Relaxed structures: Au4Ag5

In Au4Ag5, every Au atom was replaced by Cu, Cd or Hg. Each began in the structure of Au4Ag5, and the atoms and the lattice relaxed within its symmetry.

Au4Ag5 (I4/mmm), relaxed in PBEsol (VASP):
{"group": "I4/mmm", "cell": {"a": 8.642, "c": 4.036}, "sites": [["Ag", "2a", 0, 0, 0], ["Ag", "8h", 0.1665, 0.1665, 0.5], ["Au", "8i", 0, 0.3318, 0]]}

Cu4Ag5 (I4/mmm), relaxed in PBEsol (VASP):
{"group": "I4/mmm", "cell": {"a": 8.162, "c": 3.892}, "sites": [["Ag", "2a", 0, 0, 0], ["Ag", "8h", 0.17, 0.17, 0.5], ["Cu", "8i", 0, 0.3484, 0]]}

Cd4Ag5 (I4/mmm), relaxed in PBEsol (VASP):
{"group": "I4/mmm", "cell": {"a": 8.819, "c": 4.185}, "sites": [["Ag", "2a", 0, 0, 0], ["Ag", "8h", 0.1653, 0.1653, 0.5], ["Cd", "8i", 0, 0.324, 0]]}

Hg4Ag5 (I4/mmm), relaxed in PBEsol (VASP):
{"group": "I4/mmm", "cell": {"a": 8.929, "c": 4.212}, "sites": [["Ag", "2a", 0, 0, 0], ["Ag", "8h", 0.1635, 0.1635, 0.5], ["Hg", "8i", 0, 0.3217, 0]]}

Hg4Ag5 (I4/mmm), held on the lattice of Au4Ag5, relaxed in r2SCAN (VASP):
{"group": "I4/mmm", "cell": {"a": 8.752, "c": 4.09}, "sites": [["Ag", "2a", 0, 0, 0], ["Ag", "8h", 0.164, 0.164, 0.5], ["Hg", "8i", 0, 0.3234, 0]]}

Hg4Ag5 (I4/mmm), held on the lattice of Au4Ag5, relaxed in PBEsol (VASP):
{"group": "I4/mmm", "cell": {"a": 8.641, "c": 4.036}, "sites": [["Ag", "2a", 0, 0, 0], ["Ag", "8h", 0.1643, 0.1643, 0.5], ["Hg", "8i", 0, 0.3239, 0]]}
